Trigonal Zr3NbSe8 from first principles

The starting structure is a calculated one from the Alexandria database (agm006023113).

How was it computed?
The geometry is from r2SCAN+D3(BJ) (VASP, 450 eV cutoff) under symmetry constraints. Values from rev-vdW-DF2 (VASP) follow a separate relaxation.

Computing times, on virtual CPUs of a shared Intel Xeon server
Method | k-points | One run
r2SCAN+D3(BJ) (VASP) | 5×5×5 | not given
r2SCAN+D3(BJ) (GPAW) | 5×5×5 | 15 min on 8 CPUs
rev-vdW-DF2 (VASP) | 5×5×5 | not given
TM (VASP) | 5×5×5 | not given
PBEsol+DMFT (w2dynamics) | 6×6×6 | not given
One run is the wall time to compute the 12-atom cell from scratch, at fixed geometry with those k-points, plus any analysis of its bands, orbitals and charges, which differs between methods. DMFT's k-points and times are for primitive cells, which can have fewer atoms, and one run covers its bands and all the iterations of its loop.

The density of states is a broadened average over interpolated bands, and can be 20% or more from the value at the Fermi level itself.

Where are the atoms?
Trigonal, R-3m (No. 166, hexagonal axes), with a = 7.412 Å, c = 18.993 Å
Se 6c (0, 0, 0.2488), 18h (0.1624, 0.3247, 0.0835)
Zr 9e (0, 1/2, 0)
Nb 3a (0, 0, 0)

What does the calculation predict?
Property | r2SCAN+D3(BJ) | rev-vdW-DF2
Formation energy (eV/atom) | −1.383 | −1.201
Volume per atom (Å³) | 25.10 | 24.86
Density of states within 0.4 eV of E_F (states/eV per atom) | 0.33 | 0.35

It has no band gap in r2SCAN+D3(BJ), and the states at the Fermi level are mainly Nb d and Zr d. Dynamical mean-field theory (PBEsol+DMFT in w2dynamics; U = 3 eV and J = 0.48 eV on Nb d; a static U of 3 eV on Se p) describes the paramagnet at 600 K. Such results depend on U and J, and some true Mott insulators stay metals. The paramagnet is a Fermi liquid. It has a mass enhancement of 1.1 and no large unscreened d moment.